Relaxed structures: C4Cl4S3

Hydrostatic pressure was applied to C4Cl4S3. The atoms and the lattice relaxed at each pressure.

C4Cl4S3 (P-1), relaxed in LDA (CP2K):
{"group": "P-1", "cell": {"a": 7.207, "b": 7.59, "c": 8.32, "alpha": 108.38, "beta": 104.69, "gamma": 97.49}, "sites": [["C", "2i", 0.2245, 0.9145, 0.8731], ["C", "2i", 0.2711, 0.029, 0.1945], ["C", "2i", 0.3122, 0.1061, 0.9536], ["C", "2i", 0.3396, 0.1728, 0.1418], ["Cl", "2i", 0.1438, 0.3555, 0.777], ["Cl", "2i", 0.1693, 0.7775, 0.6561], ["Cl", "2i", 0.2366, 0.5459, 0.274], ["Cl", "2i", 0.2752, 0.0477, 0.4024], ["S", "2i", 0.1763, 0.8125, 0.0204], ["S", "2i", 0.3898, 0.246, 0.845], ["S", "2i", 0.4595, 0.3971, 0.293]]}

C4Cl4S3 (P-1), at 1 GPa, relaxed in HSE06+D3 (VASP):
{"group": "P-1", "cell": {"a": 7.522, "b": 7.81, "c": 8.574, "alpha": 109.1, "beta": 104.61, "gamma": 98.08}, "sites": [["C", "2i", 0.2204, 0.9197, 0.8749], ["C", "2i", 0.2762, 0.0353, 0.1899], ["C", "2i", 0.3053, 0.1074, 0.9529], ["C", "2i", 0.3381, 0.1752, 0.1382], ["Cl", "2i", 0.1426, 0.339, 0.7757], ["Cl", "2i", 0.1581, 0.7831, 0.6628], ["Cl", "2i", 0.2429, 0.5344, 0.2727], ["Cl", "2i", 0.2869, 0.0526, 0.3927], ["S", "2i", 0.1805, 0.824, 0.0199], ["S", "2i", 0.3751, 0.2418, 0.8443], ["S", "2i", 0.4542, 0.3984, 0.2844]]}

C4Cl4S3 (P-1), at 1 GPa, relaxed in rVV10 (our DFT code):
{"group": "P-1", "cell": {"a": 7.305, "b": 7.688, "c": 8.462, "alpha": 109.11, "beta": 104.45, "gamma": 98.24}, "sites": [["C", "2i", 0.2142, 0.9094, 0.8715], ["C", "2i", 0.2719, 0.0287, 0.1942], ["C", "2i", 0.3083, 0.1005, 0.9522], ["C", "2i", 0.3419, 0.1701, 0.1412], ["Cl", "2i", 0.1383, 0.3438, 0.7713], ["Cl", "2i", 0.1491, 0.77, 0.6529], ["Cl", "2i", 0.2429, 0.5453, 0.2749], ["Cl", "2i", 0.2813, 0.0504, 0.4033], ["S", "2i", 0.1666, 0.8099, 0.0192], ["S", "2i", 0.3857, 0.2389, 0.8433], ["S", "2i", 0.4661, 0.3978, 0.2905]]}

C4Cl4S3 (P-1), at 1 GPa, relaxed in r2SCAN+D3(BJ) (our DFT code):
{"group": "P-1", "cell": {"a": 7.308, "b": 7.7, "c": 8.497, "alpha": 109.64, "beta": 103.98, "gamma": 97.87}, "sites": [["C", "2i", 0.2174, 0.9134, 0.8725], ["C", "2i", 0.2751, 0.032, 0.1921], ["C", "2i", 0.3097, 0.1034, 0.9526], ["C", "2i", 0.3432, 0.1727, 0.1401], ["Cl", "2i", 0.1388, 0.3366, 0.771], ["Cl", "2i", 0.1525, 0.7751, 0.6564], ["Cl", "2i", 0.245, 0.5426, 0.2739], ["Cl", "2i", 0.2857, 0.0523, 0.3984], ["S", "2i", 0.1712, 0.8159, 0.0184], ["S", "2i", 0.3838, 0.2399, 0.8441], ["S", "2i", 0.4641, 0.399, 0.2881]]}

C4Cl4S3 (P-1), at 1 GPa, relaxed in LDA (CP2K):
{"group": "P-1", "cell": {"a": 7.042, "b": 7.491, "c": 8.254, "alpha": 108.62, "beta": 104.78, "gamma": 98.06}, "sites": [["C", "2i", 0.2189, 0.9083, 0.8714], ["C", "2i", 0.2706, 0.0269, 0.1965], ["C", "2i", 0.3129, 0.103, 0.9533], ["C", "2i", 0.3429, 0.1719, 0.1433], ["Cl", "2i", 0.1406, 0.3523, 0.7752], ["Cl", "2i", 0.1597, 0.7687, 0.6516], ["Cl", "2i", 0.2387, 0.5483, 0.276], ["Cl", "2i", 0.2768, 0.0493, 0.4073], ["S", "2i", 0.1687, 0.8061, 0.02], ["S", "2i", 0.3939, 0.245, 0.8448], ["S", "2i", 0.4677, 0.4005, 0.2961]]}

C4Cl4S3 (P-1), at 2 GPa, relaxed in HSE06+D3 (VASP):
{"group": "P-1", "cell": {"a": 7.329, "b": 7.666, "c": 8.478, "alpha": 109.37, "beta": 104.98, "gamma": 98.39}, "sites": [["C", "2i", 0.2165, 0.9131, 0.8726], ["C", "2i", 0.2762, 0.0341, 0.1923], ["C", "2i", 0.3067, 0.1048, 0.9521], ["C", "2i", 0.3418, 0.1757, 0.1399], ["Cl", "2i", 0.1396, 0.3398, 0.7755], ["Cl", "2i", 0.1506, 0.7727, 0.657], ["Cl", "2i", 0.2466, 0.5415, 0.2762], ["Cl", "2i", 0.2875, 0.0555, 0.3982], ["S", "2i", 0.1746, 0.8173, 0.0194], ["S", "2i", 0.3786, 0.2414, 0.8428], ["S", "2i", 0.4635, 0.4043, 0.2883]]}

C4Cl4S3 (P-1), at 2 GPa, relaxed in rVV10 (our DFT code):
{"group": "P-1", "cell": {"a": 7.178, "b": 7.595, "c": 8.421, "alpha": 109.53, "beta": 104.74, "gamma": 98.48}, "sites": [["C", "2i", 0.21, 0.9042, 0.8698], ["C", "2i", 0.2724, 0.0284, 0.1958], ["C", "2i", 0.309, 0.0982, 0.9519], ["C", "2i", 0.3452, 0.1705, 0.1425], ["Cl", "2i", 0.1357, 0.3421, 0.7714], ["Cl", "2i", 0.1415, 0.7618, 0.6489], ["Cl", "2i", 0.2465, 0.5503, 0.2772], ["Cl", "2i", 0.2833, 0.054, 0.4071], ["S", "2i", 0.1611, 0.8053, 0.0185], ["S", "2i", 0.3884, 0.2377, 0.8431], ["S", "2i", 0.4739, 0.4025, 0.2931]]}

C4Cl4S3 (P-1), at 2 GPa, relaxed in r2SCAN+D3(BJ) (our DFT code):
{"group": "P-1", "cell": {"a": 7.175, "b": 7.582, "c": 8.447, "alpha": 110.05, "beta": 104.48, "gamma": 98.15}, "sites": [["C", "2i", 0.2128, 0.9072, 0.8706], ["C", "2i", 0.2754, 0.0321, 0.194], ["C", "2i", 0.3104, 0.1008, 0.952], ["C", "2i", 0.3468, 0.1737, 0.1414], ["Cl", "2i", 0.136, 0.3358, 0.7712], ["Cl", "2i", 0.1442, 0.7647, 0.6518], ["Cl", "2i", 0.2483, 0.5487, 0.2769], ["Cl", "2i", 0.2876, 0.0572, 0.4028], ["S", "2i", 0.1652, 0.8106, 0.0179], ["S", "2i", 0.3862, 0.2385, 0.8433], ["S", "2i", 0.4726, 0.4054, 0.2908]]}

C4Cl4S3 (P-1), at 2 GPa, relaxed in LDA (CP2K):
{"group": "P-1", "cell": {"a": 6.943, "b": 7.409, "c": 8.22, "alpha": 108.92, "beta": 105.21, "gamma": 98.43}, "sites": [["C", "2i", 0.2144, 0.9036, 0.8696], ["C", "2i", 0.271, 0.0272, 0.1977], ["C", "2i", 0.3134, 0.101, 0.9526], ["C", "2i", 0.3461, 0.1728, 0.1441], ["Cl", "2i", 0.1381, 0.3514, 0.7768], ["Cl", "2i", 0.1512, 0.7611, 0.6476], ["Cl", "2i", 0.2425, 0.5529, 0.2788], ["Cl", "2i", 0.2789, 0.0536, 0.4105], ["S", "2i", 0.1631, 0.8021, 0.0193], ["S", "2i", 0.396, 0.2442, 0.8442], ["S", "2i", 0.4756, 0.4056, 0.2982]]}

C4Cl4S3 (P-1), at 3 GPa, relaxed in HSE06+D3 (VASP):
{"group": "P-1", "cell": {"a": 7.188, "b": 7.566, "c": 8.408, "alpha": 109.55, "beta": 105.23, "gamma": 98.6}, "sites": [["C", "2i", 0.2138, 0.9085, 0.8709], ["C", "2i", 0.2763, 0.0333, 0.194], ["C", "2i", 0.308, 0.103, 0.9516], ["C", "2i", 0.3447, 0.176, 0.1413], ["Cl", "2i", 0.1372, 0.3398, 0.7754], ["Cl", "2i", 0.1454, 0.7655, 0.6528], ["Cl", "2i", 0.2485, 0.5458, 0.2782], ["Cl", "2i", 0.2879, 0.0575, 0.4022], ["S", "2i", 0.1702, 0.8127, 0.019], ["S", "2i", 0.3816, 0.2413, 0.842], ["S", "2i", 0.4702, 0.4086, 0.2911]]}

C4Cl4S3 (P-1), at 3 GPa, relaxed in rVV10 (our DFT code):
{"group": "P-1", "cell": {"a": 7.082, "b": 7.517, "c": 8.384, "alpha": 109.81, "beta": 104.99, "gamma": 98.6}, "sites": [["C", "2i", 0.207, 0.9006, 0.8686], ["C", "2i", 0.2728, 0.0283, 0.1971], ["C", "2i", 0.31, 0.0968, 0.9519], ["C", "2i", 0.348, 0.1711, 0.1437], ["Cl", "2i", 0.1338, 0.341, 0.7715], ["Cl", "2i", 0.136, 0.7563, 0.6457], ["Cl", "2i", 0.2488, 0.554, 0.2789], ["Cl", "2i", 0.2847, 0.0568, 0.41], ["S", "2i", 0.1569, 0.802, 0.018], ["S", "2i", 0.3909, 0.2373, 0.8432], ["S", "2i", 0.4801, 0.4063, 0.2952]]}

C4Cl4S3 (P-1), at 3 GPa, relaxed in LDA (CP2K):
{"group": "P-1", "cell": {"a": 6.862, "b": 7.339, "c": 8.201, "alpha": 109.21, "beta": 105.75, "gamma": 98.67}, "sites": [["C", "2i", 0.2111, 0.9, 0.8684], ["C", "2i", 0.2722, 0.0284, 0.1989], ["C", "2i", 0.3146, 0.0998, 0.9525], ["C", "2i", 0.3498, 0.1744, 0.1452], ["Cl", "2i", 0.1356, 0.3502, 0.7784], ["Cl", "2i", 0.1447, 0.7547, 0.6445], ["Cl", "2i", 0.2456, 0.5572, 0.281], ["Cl", "2i", 0.2812, 0.0583, 0.4132], ["S", "2i", 0.1589, 0.7994, 0.0188], ["S", "2i", 0.3982, 0.2441, 0.8445], ["S", "2i", 0.4832, 0.4113, 0.3001]]}
